Relaxed structures from a DFT study of Mo on Ta's site in Ta3N5 (Cmcm)

They can include metastable forms and reference structures, such as a clean host or a free molecule. Learned potentials proposed many of the starting structures, and made any amorphous part.

A periodic cell (MoN50Ta29, charge +1), relaxed in r2SCAN:
80
Lattice="0 -10.2616 0 0 0 10.2984 -9.6807 -5.1308 0" pbc="T T T"
Ta -7.746 -11.629 0.615
Ta -3.875 -11.635 0.62
Ta -9.675 -6.503 0.622
Ta -5.797 -6.502 0.615
Ta -1.922 -6.492 0.605
N -5.823 -12.226 0.773
N -7.742 -7.088 0.763
N -3.856 -7.096 0.783
N -0.003 -7.126 0.773
N -1.939 -1.962 0.761
N -7.761 -9.775 1.222
N -3.882 -9.783 1.224
N -5.814 -4.651 1.223
N -1.922 -4.645 1.221
N -0.008 -9.754 1.274
N -7.815 -12.725 2.569
Ta -3.893 -8.253 2.57
Mo -0.031 -8.287 2.572
Ta -7.761 -8.247 2.569
N -5.81 -7.598 2.572
N -1.868 -7.615 2.572
Ta -5.837 -3.122 2.571
Ta -1.954 -3.113 2.573
N -3.888 -2.459 2.572
N -0.007 -2.417 2.571
N -7.762 -9.775 3.928
N -3.869 -9.784 3.922
N -0.002 -9.755 3.876
N -5.805 -4.651 3.923
N -1.911 -4.647 3.925
N -5.826 -12.228 4.367
N -7.745 -7.087 4.379
N -3.857 -7.096 4.357
N -0.003 -7.128 4.368
N -1.939 -1.965 4.382
Ta -7.752 -11.628 4.531
Ta -3.879 -11.635 4.527
Ta -9.676 -6.499 4.525
Ta -5.802 -6.501 4.532
Ta -1.927 -6.494 4.543
Ta -9.678 -14 5.773
Ta -7.743 -8.888 5.765
Ta -3.87 -8.9 5.761
Ta -5.805 -3.764 5.762
Ta -1.929 -3.75 5.761
N -7.739 -13.415 5.905
N -9.673 -8.271 5.905
N -5.799 -8.288 5.904
N -1.931 -8.288 5.905
N -3.868 -3.16 5.907
N -7.748 -10.743 6.371
N -3.88 -10.747 6.369
N -9.677 -5.601 6.352
N -5.803 -5.613 6.37
N -1.931 -5.612 6.372
N -9.674 -12.983 7.721
N -5.803 -12.96 7.723
Ta -7.722 -12.277 7.722
Ta -3.857 -12.279 7.724
N -7.737 -7.822 7.723
N -3.86 -7.831 7.722
Ta -9.663 -7.129 7.725
Ta -5.79 -7.146 7.723
Ta -1.93 -7.147 7.723
N -1.922 -2.692 7.722
N -7.751 -10.743 9.071
N -3.868 -10.747 9.073
N -9.673 -5.6 9.09
N -5.793 -5.614 9.072
N -1.921 -5.612 9.071
N -7.742 -13.417 9.543
N -9.674 -8.272 9.543
N -5.8 -8.29 9.541
N -1.931 -8.289 9.542
N -3.87 -3.162 9.54
Ta -9.68 -13.999 9.673
Ta -7.744 -8.889 9.676
Ta -3.871 -8.898 9.68
Ta -5.808 -3.763 9.679
Ta -1.933 -3.751 9.679

A periodic cell (MoN50Ta29, charge -1, atomic moments summing to 1.8 μB), relaxed in r2SCAN:
80
Lattice="0 -10.2616 0 0 0 10.2984 -9.6807 -5.1308 0" pbc="T T T"
Ta -7.758 -11.642 0.633
Ta -3.869 -11.633 0.621
Ta -9.673 -6.489 0.617
Ta -5.8 -6.502 0.621
Ta -1.91 -6.509 0.629
N 0 -7.074 0.708
N -5.807 -12.235 0.754
N -7.741 -7.097 0.758
N -3.873 -7.103 0.751
N -1.937 -1.964 0.763
N -9.654 -14.917 1.22
N -7.744 -9.777 1.222
N -3.873 -9.778 1.227
N -5.807 -4.648 1.225
N -1.938 -4.647 1.223
N -7.75 -12.664 2.573
Mo -0.023 -8.299 2.572
Ta -7.757 -8.246 2.571
Ta -3.866 -8.234 2.571
N -5.803 -7.561 2.572
N -1.931 -7.545 2.572
Ta -5.836 -3.104 2.571
Ta -1.943 -3.111 2.572
N 0 -2.463 2.569
N -3.879 -2.423 2.572
N -9.673 -14.922 3.924
N -7.736 -9.776 3.923
N -3.869 -9.777 3.92
N -5.811 -4.647 3.921
N -1.947 -4.646 3.921
N -5.807 -12.235 4.389
N -7.743 -7.097 4.383
N -3.876 -7.104 4.392
N -0.002 -7.068 4.436
N -1.936 -1.968 4.382
Ta -7.761 -11.641 4.513
Ta -3.873 -11.632 4.524
Ta -9.675 -6.491 4.537
Ta -5.804 -6.5 4.526
Ta -1.916 -6.505 4.52
Ta -9.679 -14.015 5.744
Ta -7.744 -8.901 5.762
Ta -3.871 -8.89 5.761
Ta -5.806 -3.76 5.762
Ta -1.934 -3.767 5.762
N -7.739 -13.424 5.909
N -9.678 -8.303 5.913
N -5.807 -8.292 5.913
N -1.936 -8.294 5.912
N -3.868 -3.16 5.909
N -7.733 -10.744 6.373
N -3.874 -10.743 6.371
N -5.803 -5.613 6.372
N -1.943 -5.613 6.373
N -0.002 -0.48 6.38
N -9.676 -12.954 7.723
N -5.801 -12.96 7.722
Ta -7.734 -12.275 7.723
Ta -3.858 -12.276 7.723
N -7.741 -7.823 7.723
N -3.87 -7.83 7.723
Ta -9.671 -7.148 7.723
Ta -5.798 -7.148 7.724
Ta -1.922 -7.146 7.724
N -1.933 -2.698 7.721
N -7.735 -10.744 9.068
N -3.871 -10.743 9.071
N -5.803 -5.613 9.071
N -1.944 -5.612 9.068
N -0.017 -0.482 9.068
N -7.738 -13.426 9.533
N -9.679 -8.301 9.535
N -5.808 -8.294 9.534
N -1.937 -8.295 9.535
N -3.868 -3.161 9.537
Ta -7.75 -8.899 9.679
Ta -3.875 -8.889 9.681
Ta -0.001 -8.884 9.688
Ta -5.809 -3.759 9.68
Ta -1.936 -3.767 9.682

A periodic cell (MoN50Ta29, charge -3), relaxed in r2SCAN:
80
Lattice="0 -10.2616 0 0 0 10.2984 -9.6807 -5.1308 0" pbc="T T T"
Ta -7.777 -11.64 0.609
Ta -3.876 -11.622 0.615
Ta -5.811 -6.493 0.621
Ta -1.905 -6.516 0.613
N -5.806 -12.229 0.743
N -3.89 -7.099 0.742
N -0.005 -7.039 0.728
Ta -0.008 -1.288 0.673
N -7.754 -7.078 0.764
N -1.942 -1.946 0.763
N -7.742 -9.774 1.219
N -3.894 -9.772 1.222
N -0.009 -9.715 1.249
N -5.796 -4.639 1.22
N -1.961 -4.644 1.214
N -0.012 -2.498 2.548
N -7.732 -12.67 2.552
Ta -7.784 -8.238 2.564
Ta -3.886 -8.23 2.577
N -5.82 -7.546 2.566
N -1.964 -7.546 2.553
Ta -5.821 -3.095 2.566
Ta -1.937 -3.111 2.566
N -3.876 -2.41 2.565
Mo -0.008 -8.242 2.825
N -0.012 -9.878 3.799
N -7.743 -9.78 3.909
N -3.894 -9.787 3.909
N -5.822 -4.654 3.911
N -1.959 -4.653 3.903
N -5.781 -12.262 4.408
Ta -7.774 -11.673 4.43
N -7.762 -7.094 4.384
N -3.914 -7.127 4.409
Ta -1.907 -6.543 4.428
N -1.935 -1.968 4.389
Ta -3.871 -11.638 4.53
Ta -5.824 -6.511 4.529
Ta -0.005 -1.362 4.63
N -0.004 -6.866 4.691
Ta -0.011 -8.867 5.576
Ta -5.808 -3.76 5.748
Ta -7.755 -8.947 5.76
Ta -3.889 -8.89 5.76
Ta -1.953 -3.815 5.757
N -7.743 -13.442 5.891
N -5.825 -8.294 5.913
N -1.948 -8.326 5.879
N -3.87 -3.17 5.92
N -0.007 -3.24 5.93
N -7.628 -10.752 6.378
N -3.881 -10.748 6.37
N -9.674 -5.597 6.441
N -5.805 -5.616 6.37
N -2.06 -5.627 6.369
N -5.806 -12.98 7.717
Ta -7.754 -12.275 7.686
Ta -3.86 -12.283 7.72
N -3.885 -7.854 7.712
N -7.75 -7.816 7.724
N -0.005 -7.769 7.737
Ta -5.811 -7.153 7.715
Ta -9.677 -7.125 7.71
Ta -1.91 -7.143 7.688
N -1.939 -2.685 7.722
N -7.743 -10.735 9.059
N -3.874 -10.736 9.063
N -5.818 -5.607 9.066
N -1.946 -5.607 9.054
N -0.013 -0.47 9.114
N -7.743 -13.416 9.535
N -5.821 -8.285 9.535
N -1.952 -8.28 9.531
N -3.87 -3.154 9.535
N -0.007 -3.167 9.547
Ta -7.775 -8.888 9.68
Ta -3.886 -8.875 9.675
Ta -0.01 -8.873 9.707
Ta -1.93 -3.763 9.677
Ta -5.818 -3.748 9.666

A periodic cell (MoN50Ta29, charge -3, atomic moments summing to 1.7 μB), relaxed in r2SCAN:
80
Lattice="0 -10.2616 0 0 0 10.2984 -9.6807 -5.1308 0" pbc="T T T"
Ta -7.767 -11.643 0.631
Ta -3.867 -11.629 0.617
Ta -5.8 -6.501 0.621
Ta -1.901 -6.52 0.639
N -9.677 -12.196 0.739
N -5.803 -12.239 0.748
N -3.876 -7.11 0.741
Ta -9.678 -6.459 0.655
N -7.74 -7.093 0.759
N -1.941 -1.958 0.76
N -9.676 -14.887 1.212
N -7.728 -9.778 1.226
N -3.881 -9.779 1.224
N -5.802 -4.646 1.225
N -1.943 -4.648 1.224
N -0.003 -2.504 2.546
N -7.714 -12.647 2.588
Ta -7.775 -8.234 2.573
Ta -3.873 -8.235 2.576
N -5.804 -7.529 2.572
N -1.969 -7.515 2.579
Ta -5.823 -3.101 2.571
Ta -1.936 -3.107 2.575
N -3.872 -2.405 2.571
Mo -0.002 -8.286 2.684
N -0.001 -9.869 3.779
N -7.706 -9.768 3.916
N -3.88 -9.783 3.917
N -5.809 -4.649 3.918
N -1.993 -4.64 3.915
N -5.787 -12.243 4.403
N -7.748 -7.098 4.393
N -3.894 -7.113 4.406
N -1.931 -1.97 4.396
Ta -7.744 -11.63 4.499
Ta -3.864 -11.633 4.526
N 0.001 -6.942 4.477
Ta -5.817 -6.502 4.522
Ta -1.931 -6.497 4.495
Ta -9.68 -6.464 4.636
Ta -0.002 -8.903 5.572
Ta -7.742 -8.91 5.76
Ta -3.866 -8.893 5.764
Ta -5.808 -3.762 5.759
Ta -1.937 -3.781 5.765
N -7.747 -13.43 5.88
N -9.678 -8.373 5.918
N -5.805 -8.295 5.913
N -1.927 -8.312 5.882
N -3.871 -3.164 5.914
N -7.678 -10.746 6.381
N -3.869 -10.746 6.377
N -5.807 -5.615 6.378
N -1.985 -5.621 6.375
N -9.66 -5.587 6.46
N -5.806 -12.978 7.717
N -9.675 -12.915 7.737
Ta -7.755 -12.283 7.702
Ta -3.858 -12.286 7.724
N -3.87 -7.855 7.718
N -7.737 -7.832 7.727
Ta -5.797 -7.155 7.718
Ta -1.893 -7.154 7.708
Ta -9.666 -7.131 7.697
N -1.937 -2.704 7.721
N -7.747 -10.747 9.069
N -3.875 -10.744 9.066
N -5.801 -5.614 9.068
N -1.938 -5.618 9.066
N -0.007 -0.492 9.094
N -7.736 -13.424 9.534
N -5.81 -8.293 9.535
N -1.939 -8.292 9.534
N -3.868 -3.163 9.534
N 0 -3.181 9.548
Ta -7.764 -8.898 9.683
Ta -3.876 -8.883 9.677
Ta -0.002 -8.905 9.681
Ta -5.814 -3.759 9.678
Ta -1.925 -3.774 9.682

A periodic cell (MoN50Ta29, charge -2, atomic moments summing to 2.6 μB), relaxed in r2SCAN:
80
Lattice="0 -10.2616 0 0 0 10.2984 -9.6807 -5.1308 0" pbc="T T T"
Ta -7.755 -11.644 0.642
Ta -3.863 -11.632 0.618
Ta -9.676 -6.478 0.615
Ta -5.806 -6.5 0.623
Ta -1.917 -6.516 0.648
N -9.68 -12.192 0.712
N -5.795 -12.237 0.744
N -3.885 -7.109 0.739
N -7.742 -7.104 0.757
N -1.935 -1.965 0.758
N -9.677 -14.918 1.214
N -7.736 -9.779 1.225
N -3.871 -9.78 1.223
N -5.808 -4.646 1.223
N -1.945 -4.647 1.224
N -7.707 -12.634 2.573
Mo -0.002 -8.274 2.581
Ta -7.763 -8.237 2.571
Ta -3.872 -8.237 2.573
N -5.808 -7.538 2.572
N -1.978 -7.5 2.571
Ta -5.825 -3.099 2.571
Ta -1.941 -3.106 2.57
N -0.001 -2.469 2.57
N -3.869 -2.415 2.571
N -9.677 -14.929 3.923
N -7.726 -9.777 3.919
N -3.881 -9.78 3.923
N -5.81 -4.647 3.923
N -1.957 -4.644 3.92
N -5.796 -12.238 4.4
N -7.743 -7.104 4.387
N -3.886 -7.109 4.403
N -0.001 -7.048 4.44
N -1.936 -1.967 4.385
Ta -7.756 -11.641 4.505
Ta -3.868 -11.632 4.528
Ta -5.81 -6.5 4.525
Ta -1.923 -6.509 4.501
Ta 0.001 -1.352 4.547
Ta 0 -8.894 5.722
Ta -7.744 -8.905 5.76
Ta -3.871 -8.889 5.761
Ta -5.806 -3.76 5.76
Ta -1.933 -3.776 5.762
N -7.739 -13.425 5.904
N -9.677 -8.313 5.913
N -5.809 -8.297 5.915
N -1.936 -8.295 5.907
N -3.865 -3.165 5.912
N -7.729 -10.746 6.375
N -3.866 -10.745 6.374
N -9.678 -5.613 6.393
N -5.809 -5.613 6.375
N -1.948 -5.616 6.374
N -9.677 -12.95 7.723
N -5.802 -12.961 7.721
Ta -7.738 -12.279 7.721
Ta -3.853 -12.28 7.723
N -7.74 -7.835 7.723
N -3.871 -7.835 7.723
Ta -9.667 -7.153 7.723
Ta -5.8 -7.151 7.724
Ta -1.915 -7.15 7.722
N -1.933 -2.703 7.722
N -7.729 -10.747 9.068
N -3.871 -10.745 9.067
N -9.676 -5.617 9.061
N -5.81 -5.613 9.069
N -1.949 -5.616 9.069
N -7.738 -13.424 9.536
N -9.679 -8.311 9.534
N -5.81 -8.298 9.532
N -1.939 -8.293 9.535
N -3.866 -3.165 9.534
Ta -7.751 -8.903 9.681
Ta -3.876 -8.888 9.68
Ta -0.003 -8.894 9.702
Ta -5.812 -3.759 9.681
Ta -1.935 -3.776 9.68

A periodic cell (MoN50Ta29, atomic moments summing to 0.9 μB), relaxed in r2SCAN:
80
Lattice="0 -10.2616 0 0 0 10.2984 -9.6807 -5.1308 0" pbc="T T T"
Ta -7.744 -11.631 0.624
Ta -3.87 -11.632 0.619
Ta -9.677 -6.505 0.619
Ta -5.802 -6.501 0.619
Ta -1.928 -6.5 0.624
N -5.811 -12.228 0.759
N -7.741 -7.097 0.762
N -3.867 -7.098 0.762
N 0 -7.117 0.754
N -1.937 -1.966 0.762
N -7.752 -9.777 1.223
N -3.87 -9.778 1.224
N -5.814 -4.647 1.224
N -1.933 -4.645 1.223
N -9.678 -14.908 1.259
N -7.765 -12.681 2.57
Mo -0.006 -8.283 2.557
Ta -7.749 -8.241 2.573
Ta -3.863 -8.243 2.571
N -5.803 -7.572 2.572
N -1.915 -7.553 2.571
Ta -5.835 -3.112 2.572
Ta -1.948 -3.109 2.574
N -3.881 -2.437 2.573
N -0.001 -2.429 2.572
N -7.75 -9.778 3.923
N -3.863 -9.779 3.922
N 0 -9.782 3.894
N -5.811 -4.647 3.923
N -1.924 -4.647 3.923
N -5.815 -12.229 4.383
N -7.742 -7.101 4.381
N -3.868 -7.099 4.381
N -0.001 -7.125 4.377
N -1.939 -1.97 4.383
Ta -7.751 -11.633 4.523
Ta -3.874 -11.632 4.528
Ta -9.68 -6.499 4.53
Ta -5.804 -6.5 4.528
Ta -1.927 -6.502 4.522
Ta 0 -8.882 5.749
Ta -7.745 -8.894 5.764
Ta -3.869 -8.893 5.762
Ta -5.809 -3.762 5.764
Ta -1.934 -3.763 5.765
N -7.742 -13.421 5.909
N -9.677 -8.287 5.913
N -5.805 -8.291 5.91
N -1.933 -8.291 5.91
N -3.869 -3.161 5.91
N -7.753 -10.745 6.371
N -3.877 -10.744 6.371
N -9.679 -5.608 6.36
N -5.806 -5.613 6.371
N -1.932 -5.615 6.37
N -9.677 -12.977 7.725
N -5.806 -12.955 7.723
Ta -7.731 -12.277 7.723
Ta -3.859 -12.277 7.722
N -7.743 -7.823 7.724
N -3.867 -7.825 7.723
Ta -9.667 -7.137 7.724
Ta -5.795 -7.147 7.723
Ta -1.927 -7.147 7.723
N -1.929 -2.692 7.723
N -7.747 -10.743 9.069
N -3.87 -10.744 9.072
N -9.679 -5.606 9.087
N -5.801 -5.613 9.072
N -1.924 -5.613 9.07
N -7.742 -13.422 9.539
N -9.678 -8.284 9.54
N -5.806 -8.292 9.537
N -1.935 -8.292 9.539
N -3.87 -3.162 9.537
Ta -7.747 -8.893 9.677
Ta -3.873 -8.893 9.68
Ta -0.002 -8.874 9.683
Ta -5.811 -3.762 9.679
Ta -1.937 -3.762 9.677

A periodic cell (MoN50Ta29, charge -5), relaxed in r2SCAN:
80
Lattice="0 -10.2616 0 0 0 10.2984 -9.6807 -5.1308 0" pbc="T T T"
Ta -7.764 -11.631 0.617
Ta -3.857 -11.613 0.602
Ta -5.805 -6.491 0.61
Ta -1.904 -6.508 0.634
N -5.788 -12.226 0.735
N -9.677 -12.14 0.739
N -3.891 -7.099 0.726
Ta 0.001 -1.276 0.693
N -7.748 -7.067 0.764
N -1.937 -1.936 0.762
N -7.702 -9.763 1.22
N -3.893 -9.767 1.224
N -0.008 -9.696 1.25
N -5.802 -4.635 1.225
N -1.958 -4.633 1.217
N -7.7 -12.632 2.54
N -1.989 -7.482 2.532
N -0.005 -2.489 2.549
Ta -7.779 -8.224 2.573
Ta -3.884 -8.226 2.584
N -5.81 -7.513 2.563
Ta -5.815 -3.089 2.567
Ta -1.931 -3.097 2.584
N -3.865 -2.395 2.561
Mo -0.001 -8.206 2.866
N -9.663 -15.011 3.789
N -7.751 -9.786 3.895
N -3.892 -9.78 3.91
N -1.957 -4.654 3.895
N -5.808 -4.647 3.912
N -5.771 -12.258 4.421
Ta -7.771 -11.683 4.431
N -7.753 -7.102 4.386
N -3.913 -7.128 4.42
Ta -1.901 -6.557 4.432
N -1.929 -1.96 4.391
Ta -3.862 -11.629 4.517
Ta -5.824 -6.505 4.51
N -9.678 -11.967 4.709
Ta -9.678 -6.465 4.665
Ta -0.007 -8.862 5.533
Ta -7.754 -8.946 5.737
Ta -1.944 -3.817 5.744
Ta -3.881 -8.891 5.78
Ta -5.8 -3.765 5.755
N -7.733 -13.44 5.895
N -5.829 -8.292 5.911
N -1.946 -8.317 5.883
N -3.858 -3.17 5.918
N -0.001 -3.249 5.941
N -7.605 -10.743 6.385
N -3.871 -10.749 6.376
N -5.807 -5.614 6.381
N -2.054 -5.617 6.382
N -9.668 -5.588 6.464
N -5.799 -12.974 7.725
Ta -7.746 -12.27 7.671
Ta -3.845 -12.285 7.72
N -3.89 -7.868 7.716
N -7.747 -7.831 7.742
N 0.001 -7.746 7.74
Ta -5.819 -7.151 7.705
Ta -9.669 -7.115 7.703
Ta -1.898 -7.139 7.686
N -1.933 -2.698 7.732
N -7.745 -10.727 9.057
N -3.849 -10.728 9.06
N -5.818 -5.599 9.064
N -1.96 -5.599 9.053
N -0.012 -0.465 9.121
N -7.737 -13.407 9.541
N -5.819 -8.28 9.537
N -1.946 -8.271 9.537
N -3.866 -3.154 9.534
N -0.004 -3.162 9.561
Ta -7.771 -8.886 9.672
Ta -3.884 -8.857 9.679
Ta -0.006 -8.874 9.711
Ta -1.923 -3.763 9.677
Ta -5.818 -3.74 9.675

A periodic cell (MoN50Ta29, charge -4, atomic moments summing to 0.8 μB), relaxed in r2SCAN:
80
Lattice="0 -10.2616 0 0 0 10.2984 -9.6807 -5.1308 0" pbc="T T T"
Ta -7.771 -11.642 0.608
Ta -3.867 -11.624 0.603
Ta -5.81 -6.497 0.611
Ta -1.908 -6.518 0.619
N -5.798 -12.233 0.734
N -3.894 -7.106 0.726
N -0.003 -7.033 0.716
Ta -0.006 -1.28 0.674
N -7.754 -7.08 0.759
N -1.939 -1.946 0.757
N -7.729 -9.776 1.216
N -3.896 -9.776 1.216
N -0.012 -9.71 1.246
N -5.8 -4.643 1.215
N -1.96 -4.645 1.21
N -7.712 -12.659 2.541
N -1.988 -7.516 2.535
N -0.01 -2.5 2.545
Ta -7.787 -8.237 2.563
Ta -3.891 -8.236 2.575
N -5.819 -7.534 2.559
Ta -5.818 -3.098 2.56
Ta -1.934 -3.11 2.569
N -3.87 -2.411 2.557
Mo -0.006 -8.225 2.842
N -9.677 -15.016 3.79
N -7.75 -9.791 3.899
N -3.896 -9.792 3.905
N -5.814 -4.658 3.906
N -1.954 -4.66 3.894
N -5.776 -12.266 4.407
Ta -7.774 -11.689 4.419
N -7.756 -7.11 4.38
N -3.916 -7.134 4.408
Ta -1.904 -6.559 4.415
N -1.935 -1.974 4.384
Ta -3.866 -11.642 4.518
Ta -5.826 -6.515 4.515
Ta -0.003 -1.349 4.641
N -0.001 -6.856 4.705
Ta -0.011 -8.871 5.548
Ta -7.756 -8.954 5.744
Ta -5.805 -3.769 5.743
Ta -1.949 -3.825 5.745
Ta -3.888 -8.896 5.762
N -7.738 -13.446 5.889
N -5.828 -8.3 5.907
N -1.951 -8.328 5.876
N -0.005 -3.252 5.933
N -3.866 -3.179 5.914
N -7.616 -10.754 6.377
N -3.878 -10.754 6.366
N -9.672 -5.599 6.449
N -5.81 -5.621 6.37
N -2.064 -5.629 6.37
N -5.803 -12.982 7.714
Ta -7.75 -12.279 7.671
Ta -3.854 -12.29 7.713
N -3.89 -7.867 7.709
N -7.749 -7.83 7.728
N -0.004 -7.766 7.736
Ta -5.817 -7.157 7.704
Ta -9.675 -7.126 7.7
Ta -1.908 -7.147 7.678
N -1.939 -2.697 7.721
N -1.958 -5.61 9.049
N -7.739 -10.738 9.056
N -3.864 -10.739 9.056
N -5.82 -5.609 9.059
N -0.012 -0.473 9.115
N -7.739 -13.418 9.53
N -5.822 -8.288 9.531
N -1.953 -8.282 9.527
N -3.869 -3.159 9.529
N -0.006 -3.176 9.543
Ta -7.776 -8.892 9.671
Ta -3.887 -8.873 9.669
Ta -0.009 -8.869 9.702
Ta -1.926 -3.769 9.67
Ta -5.819 -3.75 9.663

A periodic cell (MoN50Ta29, charge +1), relaxed in r2SCAN:
80
Lattice="0 -10.2616 0 0 0 10.2984 -9.6807 -5.1308 0" pbc="T T T"
Ta -7.725 -11.629 0.613
Ta -3.869 -11.628 0.612
Ta -9.679 -6.485 0.63
Ta -5.808 -6.498 0.611
Ta -1.953 -6.498 0.614
N -5.803 -12.232 0.758
N -7.751 -7.103 0.764
N -3.881 -7.103 0.758
N -0.003 -7.088 0.752
N -1.932 -1.97 0.764
N -7.728 -9.775 1.229
N -3.862 -9.78 1.221
N 0 -9.77 1.236
N -5.822 -4.65 1.219
N -1.96 -4.645 1.228
Ta -0.012 -8.193 2.528
N -7.745 -12.69 2.561
Ta -3.88 -8.252 2.578
Ta -7.733 -8.243 2.574
N -5.809 -7.57 2.58
N -1.948 -7.558 2.564
Ta -5.827 -3.121 2.574
Ta -1.973 -3.113 2.575
N -3.883 -2.441 2.579
N -0.006 -2.388 2.604
N -7.749 -9.77 3.928
N -3.874 -9.789 3.924
N -5.808 -4.657 3.92
N -1.925 -4.638 3.928
N -9.677 -14.882 3.968
N -0.001 -7.075 4.335
N -5.831 -12.249 4.4
N -7.741 -7.095 4.395
N -3.857 -7.115 4.401
N -1.948 -1.959 4.393
Ta -7.77 -11.621 4.527
Ta -3.897 -11.636 4.533
Ta -5.787 -6.505 4.53
Ta -1.912 -6.493 4.524
Ta -0.001 -1.424 4.476
Mo -0.001 -9.009 5.716
Ta -7.738 -8.883 5.772
Ta -3.853 -8.901 5.774
Ta -5.828 -3.772 5.767
Ta -1.941 -3.752 5.774
N -7.811 -13.463 5.905
N -5.797 -8.313 5.911
N -1.857 -8.332 5.896
N -9.676 -8.21 5.91
N -3.876 -3.183 5.91
N -3.876 -10.754 6.372
N -7.772 -10.746 6.367
N -5.813 -5.624 6.371
N -1.911 -5.614 6.366
N -0.001 -0.395 6.421
N -9.673 -12.953 7.749
N -5.821 -12.969 7.7
Ta -7.754 -12.278 7.718
Ta -3.87 -12.29 7.722
N -7.733 -7.826 7.724
N -3.843 -7.838 7.699
Ta -5.778 -7.158 7.72
Ta -1.89 -7.144 7.719
N -1.932 -2.697 7.723
Ta -9.663 -7.177 7.789
N -3.867 -10.751 9.069
N -7.737 -10.742 9.068
N -9.676 -5.613 9.07
N -5.803 -5.62 9.069
N -1.928 -5.611 9.069
N -7.741 -13.415 9.543
N -9.676 -8.295 9.536
N -5.797 -8.299 9.531
N -1.932 -8.286 9.542
N -3.876 -3.167 9.532
Ta -7.726 -8.897 9.684
Ta -3.863 -8.898 9.675
Ta -0.001 -8.878 9.666
Ta -5.816 -3.766 9.673
Ta -1.952 -3.764 9.684

A periodic cell (MoN50Ta29, charge -1, atomic moments summing to 1.8 μB), relaxed in r2SCAN:
80
Lattice="0 -10.2616 0 0 0 10.2984 -9.6807 -5.1308 0" pbc="T T T"
Ta -7.736 -11.632 0.611
Ta -3.866 -11.631 0.617
Ta -9.678 -6.491 0.627
Ta -5.805 -6.501 0.62
Ta -1.934 -6.501 0.614
N -9.679 -12.219 0.754
N -5.803 -12.231 0.761
N -7.746 -7.097 0.76
N -3.876 -7.1 0.758
N -1.936 -1.969 0.761
N -7.743 -9.78 1.224
N -3.878 -9.78 1.223
N -0.001 -9.773 1.223
N -5.806 -4.649 1.226
N -1.94 -4.649 1.225
N -7.738 -12.694 2.569
Ta -7.764 -8.248 2.578
Ta -3.888 -8.245 2.576
Ta -0.012 -8.225 2.561
N -5.812 -7.563 2.571
N -1.945 -7.566 2.565
Ta -5.816 -3.111 2.581
Ta -1.938 -3.114 2.581
N -0.002 -2.457 2.57
N -3.871 -2.427 2.575
N -7.727 -9.778 3.925
N -3.868 -9.781 3.922
N -0.003 -9.788 3.88
N -5.816 -4.652 3.924
N -1.961 -4.649 3.925
N 0 -7.045 4.341
N -5.807 -12.24 4.389
N -7.745 -7.099 4.392
N -3.873 -7.105 4.385
N -1.934 -1.971 4.395
Ta -7.752 -11.639 4.534
Ta -3.867 -11.632 4.531
Ta -5.805 -6.499 4.534
Ta -1.925 -6.504 4.534
Ta -9.671 -6.477 4.576
Mo -0.01 -8.916 5.681
Ta -7.737 -8.898 5.764
Ta -3.848 -8.887 5.774
Ta -5.836 -3.755 5.778
Ta -1.944 -3.763 5.768
N -7.766 -13.421 5.909
N -9.677 -8.331 5.912
N -5.797 -8.301 5.916
N -1.913 -8.297 5.913
N -3.878 -3.164 5.909
N -7.729 -10.749 6.376
N -3.865 -10.745 6.373
N -9.658 -5.63 6.391
N -5.811 -5.615 6.372
N -1.939 -5.62 6.373
N -5.809 -12.97 7.72
Ta -7.758 -12.284 7.715
Ta -3.867 -12.285 7.717
N -7.737 -7.832 7.721
N -3.866 -7.836 7.724
Ta -5.795 -7.156 7.721
Ta -1.897 -7.152 7.721
Ta -9.669 -7.145 7.707
N -1.939 -2.7 7.718
N -9.676 -12.916 7.783
N -7.736 -10.742 9.074
N -3.872 -10.745 9.07
N -5.801 -5.615 9.071
N -1.94 -5.612 9.073
N -0.002 -0.487 9.079
N -5.809 -8.29 9.538
N -1.94 -8.296 9.55
N -3.87 -3.16 9.536
N -0.001 -3.164 9.538
N -7.736 -13.426 9.55
Ta -7.755 -8.889 9.68
Ta -3.875 -8.892 9.674
Ta -0.002 -8.898 9.654
Ta -5.811 -3.764 9.679
Ta -1.936 -3.76 9.681
